Crystal record: V2Ti2O7 (Fd-3m)

V2Ti2O7 was modelled from Al2Ti2O7 (Fd-3m; itself made from Y2Ti2O7 by substitution) by replacing Al by V.

The geometry is from HSE06 (VASP, 520 eV cutoff) under symmetry constraints. Values from r2SCAN (VASP) and the machine-learned potential CHGNet 0.3.0 follow a separate relaxation.

Computing times, on virtual CPUs of a shared Intel Xeon server
Method | k-points | One run
HSE06 (VASP) | 2×2×2 | not given
r2SCAN (VASP) | 6×6×6 | not given
rSCAN (VASP) | 6×6×6 | not given
HSE12s (VASP) | 3×3×3 | not given
CHGNet 0.3.0 | n/a | under 1 s on 1 CPU
PBEsol+DMFT (w2dynamics) | 8×8×8 | 9.7 min on 8 CPUs
One run is the wall time to compute the 22-atom cell from scratch, at fixed geometry with those k-points, plus any analysis of its bands, orbitals and charges, which differs between methods. Semilocal runs correct the energies, forces and stresses of HSE06 (VASP) for a coarse k-mesh, and a single run's time leaves them out. DMFT's k-points and times are for primitive cells, which can have fewer atoms, and one run covers its bands and all the iterations of its loop.

A machine-learned potential finds that this structure, once disturbed, distorts and gains at least 84 meV per atom. The HSE06 k-mesh is coarse, which can put its gap about 0.1 eV off. The spins were started parallel, and another order may lie lower.

Cubic, Fd-3m (No. 227, origin choice 1), with a = 9.603 Å
O 8a (0, 0, 0), 48f (0, 0, 0.282)
V 16c (0.125, 0.125, 0.125)
Ti 16d (0.125, 0.125, 0.625)

Ti has 6 O at 1.92 Å; V has 8 O at 2.08 to 2.27 Å.

At 0 K, CHGNet 0.3.0 finds it unstable, with imaginary vibration at the zone centre (down to 217i cm⁻¹).

Property | Method and value
Band gap (eV) | HSE06 gives 2.66, r2SCAN gives 0.76
Formation energy (eV/atom) | HSE06 gives −2.848, r2SCAN gives −2.836
Spin moment per atom (μB) | HSE06 gives 0.36, r2SCAN gives 0.36
Volume per atom (Å³) | HSE06 gives 10.06, r2SCAN gives 10.16, CHGNet 0.3.0 gives 10.40
Bulk modulus (GPa) | CHGNet 0.3.0 gives 193
Harmonic-mean electron mass (m_e) | r2SCAN gives 0.933

In HSE06 the valence edge is mainly V d and O p; the conduction edge is mainly Ti d. N12 typically makes a semiconductor's gap 0.9 eV too narrow. N12 in the program VASP disagrees on the band gap, giving 0.00 eV. LDA in the program VASP disagrees on the band gap, giving 0.00 eV. Dynamical mean-field theory (PBEsol+DMFT in w2dynamics; U = 5.8 eV and J = 0.64 eV on V d; a static U of 8 eV on O p) describes the paramagnet at 600 K. Such results depend on U and J, and a gap is typically 0.6 eV off. The paramagnet is an insulator, whose states are 89% V d just below the gap and 8% just above. It has a gap of about 1.1 eV and unscreened d moments of up to 2.0 μB.